Relaxed structures: HfTiMoNi

Films of HfTiMoNi with (110) faces were cut to different thicknesses. Each has the bulk's composition, and bare surfaces. The in-plane lattice was held at the bulk's, and all atoms relaxed.

The (110) surface of HfTiMoNi (F-43m), 4.4 Å film, relaxed in r2SCAN:
8
Lattice="6.3019 0 0 0 4.4561 0 0 0 15.212" pbc="T T F"
Hf 3.092 2.228 6.398
Mo 4.816 0 6.572
Ni 1.499 0 6.728
Ti 0.046 2.228 6.731
Ti 3.197 0 8.481
Ni 4.65 2.228 8.484
Mo 1.665 2.228 8.64
Hf 6.242 0 8.814

The (110) surface of HfTiMoNi (F-43m), 4.4 Å film, relaxed in PBEsol:
8
Lattice="6.2564 0 0 0 4.4239 0 0 0 15.212" pbc="T T F"
Hf 3.077 2.212 6.393
Mo 4.783 0 6.594
Ni 1.485 0 6.723
Ti 0.04 2.212 6.736
Ti 3.168 0 8.476
Ni 4.613 2.212 8.489
Mo 1.655 2.212 8.618
Hf 6.205 0 8.819

The (110) surface of HfTiMoNi (F-43m), 6.6 Å film, relaxed in r2SCAN:
12
Lattice="6.3019 0 0 0 4.4561 0 0 0 17.4239" pbc="T T F"
Mo 4.753 0 6.513
Hf 3.135 2.228 6.466
Ti 6.281 2.228 6.612
Ni 1.592 0 6.692
Ti 3.197 0 8.712
Hf 6.268 0 8.712
Mo 1.6 2.228 8.712
Ni 4.677 2.228 8.712
Ni 1.592 0 10.732
Ti 6.281 2.228 10.812
Mo 4.753 0 10.911
Hf 3.135 2.228 10.958

The (110) surface of HfTiMoNi (F-43m), 6.6 Å film, relaxed in PBEsol:
12
Lattice="6.2564 0 0 0 4.4239 0 0 0 17.4239" pbc="T T F"
Mo 4.72 0 6.534
Hf 3.111 2.212 6.473
Ti 6.232 2.212 6.628
Ni 1.583 0 6.7
Ti 3.18 0 8.712
Hf 6.223 0 8.712
Mo 1.592 2.212 8.712
Ni 4.637 2.212 8.712
Ni 1.583 0 10.724
Ti 6.232 2.212 10.796
Mo 4.72 0 10.89
Hf 3.111 2.212 10.951

The (110) surface of HfTiMoNi (F-43m), 8.8 Å film, relaxed in r2SCAN:
16
Lattice="6.3019 0 0 0 4.4561 0 0 0 19.6359" pbc="T T F"
Hf 3.136 2.228 6.44
Mo 4.765 0 6.513
Ti 0.011 2.228 6.613
Ni 1.563 0 6.672
Ti 3.17 0 8.617
Hf 6.279 0 8.733
Mo 1.579 2.228 8.673
Ni 4.705 2.228 8.667
Hf 3.128 2.228 10.903
Ni 1.554 0 10.969
Mo 4.73 0 10.963
Ti 0.019 2.228 11.019
Ti 3.162 0 13.023
Ni 4.714 2.228 12.964
Mo 1.614 2.228 13.122
Hf 6.287 0 13.196

The (110) surface of HfTiMoNi (F-43m), 8.8 Å film, relaxed in PBEsol:
16
Lattice="6.2564 0 0 0 4.4239 0 0 0 19.6359" pbc="T T F"
Hf 3.115 2.212 6.46
Mo 4.729 0 6.55
Ti 0.002 2.212 6.635
Ni 1.547 0 6.684
Ti 3.154 0 8.627
Hf 6.237 0 8.748
Mo 1.57 2.212 8.672
Ni 4.672 2.212 8.681
Hf 3.109 2.212 10.888
Ni 1.544 0 10.955
Mo 4.699 0 10.963
Ti 0.026 2.212 11.009
Ti 3.13 0 13.001
Ni 4.675 2.212 12.952
Mo 1.601 2.212 13.085
Hf 6.243 0 13.176
